Relaxed structures: SrSiOSe2

In SrSiOSe2, every Sr atom was replaced by Ca, Ba or Pb. Each began in the structure of SrSiOSe2, and the atoms and the lattice relaxed within its symmetry.

SrSiOSe2 (P212121), relaxed in HSE06 (our DFT code):
{"group": "P2_12_12_1", "cell": {"a": 4.69, "b": 8.302, "c": 12.409}, "sites": [["O", "4a", 0.0257, 0.8086, 0.0291], ["Se", "4a", 0.1, 0.4228, 0.0313], ["Se", "4a", 0.1009, 0.2545, 0.7252], ["Si", "4a", 0.2338, 0.3306, 0.5602], ["Sr", "4a", 0.0997, 0.0706, 0.1449]]}

SrSiOSe2 (P212121), relaxed in SOGGA (VASP):
{"group": "P2_12_12_1", "cell": {"a": 4.574, "b": 8.191, "c": 12.005}, "sites": [["O", "4a", 0.0213, 0.812, 0.0351], ["Se", "4a", 0.0621, 0.242, 0.7291], ["Se", "4a", 0.0802, 0.4213, 0.0403], ["Si", "4a", 0.2295, 0.3312, 0.5648], ["Sr", "4a", 0.0664, 0.0647, 0.1523]]}

SrSiOSe2 (P212121), relaxed in r2SCAN+rVV10 (our DFT code):
{"group": "P2_12_12_1", "cell": {"a": 4.576, "b": 8.25, "c": 12.169}, "sites": [["O", "4a", 0.0202, 0.8106, 0.0335], ["Se", "4a", 0.0661, 0.2447, 0.7257], ["Se", "4a", 0.0804, 0.4245, 0.0405], ["Si", "4a", 0.2318, 0.3299, 0.5632], ["Sr", "4a", 0.0699, 0.0666, 0.1499]]}

SrSiOSe2 (P212121), relaxed in r2SCANh (our DFT code):
{"group": "P2_12_12_1", "cell": {"a": 4.631, "b": 8.291, "c": 12.318}, "sites": [["O", "4a", 0.0218, 0.8091, 0.0311], ["Se", "4a", 0.0839, 0.2503, 0.7247], ["Se", "4a", 0.0898, 0.4246, 0.0361], ["Si", "4a", 0.2339, 0.3299, 0.5614], ["Sr", "4a", 0.0856, 0.0689, 0.1466]]}

CaSiOSe2 (P212121), relaxed in PBEsol (our DFT code):
{"group": "P2_12_12_1", "cell": {"a": 4.484, "b": 7.969, "c": 11.978}, "sites": [["Ca", "4a", 0.0893, 0.0657, 0.1429], ["O", "4a", 0.0215, 0.8162, 0.0352], ["Se", "4a", 0.0793, 0.4105, 0.0306], ["Se", "4a", 0.0875, 0.2543, 0.7343], ["Si", "4a", 0.2348, 0.3366, 0.5651]]}

CaSiOSe2 (P212121), relaxed in r2SCAN (our DFT code):
{"group": "P2_12_12_1", "cell": {"a": 4.53, "b": 8.053, "c": 12.142}, "sites": [["Ca", "4a", 0.0968, 0.0679, 0.1403], ["O", "4a", 0.0239, 0.8143, 0.0324], ["Se", "4a", 0.0856, 0.4146, 0.0296], ["Se", "4a", 0.0978, 0.2578, 0.7314], ["Si", "4a", 0.2357, 0.3348, 0.5632]]}

CaSiOSe2 (P212121), relaxed in r2SCANh (our DFT code):
{"group": "P2_12_12_1", "cell": {"a": 4.526, "b": 8.047, "c": 12.134}, "sites": [["Ca", "4a", 0.0969, 0.0679, 0.1403], ["O", "4a", 0.0243, 0.814, 0.032], ["Se", "4a", 0.0861, 0.415, 0.0296], ["Se", "4a", 0.0983, 0.258, 0.7311], ["Si", "4a", 0.2356, 0.3346, 0.563]]}

BaSiOSe2 (P212121), relaxed in PBEsol (our DFT code):
{"group": "P2_12_12_1", "cell": {"a": 4.704, "b": 8.521, "c": 12.164}, "sites": [["Ba", "4a", 0.0516, 0.0686, 0.156], ["O", "4a", 0.0287, 0.8094, 0.032], ["Se", "4a", 0.0501, 0.2292, 0.724], ["Se", "4a", 0.0901, 0.4383, 0.0531], ["Si", "4a", 0.2209, 0.3221, 0.5645]]}

BaSiOSe2 (P212121), relaxed in r2SCAN (our DFT code):
{"group": "P2_12_12_1", "cell": {"a": 4.733, "b": 8.631, "c": 12.435}, "sites": [["Ba", "4a", 0.0592, 0.0695, 0.1539], ["O", "4a", 0.0253, 0.8063, 0.0303], ["Se", "4a", 0.0589, 0.2349, 0.7194], ["Se", "4a", 0.0934, 0.4407, 0.0504], ["Si", "4a", 0.2254, 0.3217, 0.5619]]}

BaSiOSe2 (P212121), relaxed in r2SCANh (our DFT code):
{"group": "P2_12_12_1", "cell": {"a": 4.725, "b": 8.622, "c": 12.429}, "sites": [["Ba", "4a", 0.0597, 0.0696, 0.1536], ["O", "4a", 0.0254, 0.8061, 0.0301], ["Se", "4a", 0.0594, 0.2352, 0.7191], ["Se", "4a", 0.0935, 0.441, 0.0503], ["Si", "4a", 0.2255, 0.3216, 0.5617]]}

PbSiOSe2 (P212121), relaxed in PBEsol (our DFT code):
{"group": "P2_12_12_1", "cell": {"a": 4.77, "b": 8.36, "c": 12.237}, "sites": [["O", "4a", 0.1659, 0.7976, 0.9733], ["Pb", "4a", 0.2352, 0.1097, 0.1479], ["Se", "4a", 0.2302, 0.4197, 0.0134], ["Se", "4a", 0.2323, 0.2398, 0.7299], ["Si", "4a", 0.167, 0.3249, 0.5563]]}

PbSiOSe2 (P212121), relaxed in r2SCAN (our DFT code):
{"group": "P2_12_12_1", "cell": {"a": 4.797, "b": 8.442, "c": 12.394}, "sites": [["O", "4a", 0.158, 0.795, 0.9754], ["Pb", "4a", 0.2377, 0.1122, 0.1476], ["Se", "4a", 0.2303, 0.4232, 0.0144], ["Se", "4a", 0.2321, 0.2407, 0.7267], ["Si", "4a", 0.1692, 0.3239, 0.5554]]}

PbSiOSe2 (P212121), relaxed in SOGGA (VASP):
{"group": "P2_12_12_1", "cell": {"a": 4.758, "b": 8.327, "c": 12.132}, "sites": [["O", "4a", 0.1686, 0.7998, 0.9736], ["Pb", "4a", 0.231, 0.1065, 0.147], ["Se", "4a", 0.2261, 0.4192, 0.0143], ["Se", "4a", 0.2282, 0.24, 0.7323], ["Si", "4a", 0.1658, 0.3251, 0.5573]]}

PbSiOSe2 (P212121), relaxed in r2SCAN+rVV10 (our DFT code):
{"group": "P2_12_12_1", "cell": {"a": 4.754, "b": 8.423, "c": 12.221}, "sites": [["O", "4a", 0.1658, 0.7967, 0.974], ["Pb", "4a", 0.2332, 0.1104, 0.1472], ["Se", "4a", 0.2276, 0.4239, 0.0167], ["Se", "4a", 0.2302, 0.2374, 0.7295], ["Si", "4a", 0.1655, 0.3233, 0.5567]]}

PbSiOSe2 (P212121), relaxed in r2SCANh (our DFT code):
{"group": "P2_12_12_1", "cell": {"a": 4.792, "b": 8.425, "c": 12.38}, "sites": [["O", "4a", 0.1563, 0.795, 0.9761], ["Pb", "4a", 0.2373, 0.1125, 0.1474], ["Se", "4a", 0.2291, 0.4233, 0.0144], ["Se", "4a", 0.2308, 0.2412, 0.7267], ["Si", "4a", 0.1697, 0.324, 0.5554]]}

BaSiOSe2 (P212121), held on the lattice of SrSiOSe2, relaxed in HSE06 (our DFT code):
{"group": "P2_12_12_1", "cell": {"a": 4.691, "b": 8.303, "c": 12.409}, "sites": [["Ba", "4a", 0.0392, 0.0711, 0.158], ["O", "4a", 0.0388, 0.8103, 0.0302], ["Se", "4a", 0.0394, 0.2267, 0.7185], ["Se", "4a", 0.0954, 0.4354, 0.0528], ["Si", "4a", 0.2108, 0.3219, 0.563]]}

BaSiOSe2 (P212121), held on the lattice of SrSiOSe2, relaxed in PBEsol (our DFT code):
{"group": "P2_12_12_1", "cell": {"a": 4.6, "b": 8.206, "c": 12.119}, "sites": [["Ba", "4a", 0.0289, 0.0698, 0.1598], ["O", "4a", 0.0408, 0.8142, 0.0319], ["Se", "4a", 0.0262, 0.2199, 0.7233], ["Se", "4a", 0.0841, 0.4337, 0.0568], ["Si", "4a", 0.2079, 0.3227, 0.5666]]}

BaSiOSe2 (P212121), held on the lattice of SrSiOSe2, relaxed in r2SCAN (our DFT code):
{"group": "P2_12_12_1", "cell": {"a": 4.638, "b": 8.299, "c": 12.322}, "sites": [["Ba", "4a", 0.0337, 0.0708, 0.1581], ["O", "4a", 0.0369, 0.8114, 0.0307], ["Se", "4a", 0.0326, 0.2245, 0.7191], ["Se", "4a", 0.0868, 0.4365, 0.0556], ["Si", "4a", 0.2123, 0.322, 0.5643]]}

BaSiOSe2 (P212121), held on the lattice of SrSiOSe2, relaxed in r2SCANh (our DFT code):
{"group": "P2_12_12_1", "cell": {"a": 4.631, "b": 8.291, "c": 12.315}, "sites": [["Ba", "4a", 0.0341, 0.0709, 0.1579], ["O", "4a", 0.0365, 0.8111, 0.0306], ["Se", "4a", 0.0331, 0.2248, 0.7187], ["Se", "4a", 0.0868, 0.4368, 0.0556], ["Si", "4a", 0.2127, 0.3218, 0.5641]]}
